Computed properties of Cs6H4ClF (C2/m)

This crystal was built from K3H2F (P-3m1) by replacing 50% of the F by Cl in an ordered pattern, then replacing K by Cs.

Method
We optimised the atoms and lattice with plane-wave HSE06 in our DFT code, keeping the symmetry. We then ran G0W0@r2SCAN (VASP) on the result. For comparison we relaxed it with r2SCAN (our DFT code).

Computing times, on virtual CPUs of a shared AMD EPYC server
Method | k-points | One run
HSE06 (our DFT code) | 6×4×6 | 88 s on 8 CPUs
r2SCAN (our DFT code) | 6×4×6 | 2.1 min on 1 CPU
r2SCAN+D3(BJ) (our DFT code) | 6×4×6 | 72 s on 1 CPU
DSH (our DFT code) | 3×2×3 | 1.9 min on 1 CPU
G0W0@r2SCAN (VASP) | 4×2×4 | not given
evGW0@r2SCAN (VASP) | 2×2×2 | not given
One run is the wall time to compute the 12-atom cell from scratch, at fixed geometry with those k-points, plus any analysis of its bands, orbitals and charges, which differs between methods. One run of DSH (our DFT code) leaves out the run for its permittivity.

The G0W0@r2SCAN gap is rough, as its basis and k-mesh aren't fully converged.

Structure
The crystal is monoclinic (C2/m). Its primitive cell in fractional coordinates:
a, b, c = 4.565, 7.971, 12.071 Å; α, β, γ = 109.22°, 100.9°, 90°
H 0.5793 0.917 0.1586
H 0.0848 0.4123 0.1695
H 0.4152 0.0877 0.8305
H 0.9207 0.583 0.8414
Cl 0.75 0.75 0.5
F 0.25 0.25 0.5
Cs 0.9964 0.0033 0.9928
Cs 0.5036 0.4967 0.0072
Cs 0.8316 0.1867 0.6632
Cs 0.3396 0.6485 0.6793
Cs 0.1604 0.8515 0.3207
Cs 0.6684 0.3133 0.3368

Properties
Method | Band gap (eV) | Formation energy (eV/atom) | Volume per atom (Å³) | Harmonic-mean electron mass (m_e)
HSE06 | 3.79 | −0.906 | 33.87 | 0.539
G0W0@r2SCAN | 5.13 | n/a | n/a | n/a
r2SCAN | 3.22 | −1.011 | 33.23 | 0.583

In HSE06 the gap is indirect. The self-consistent evGW0@r2SCAN in the program VASP gives a band gap of 5.49 eV.

Stability
At 0 K, PBEsol in our DFT code finds no imaginary vibration at the zone centre.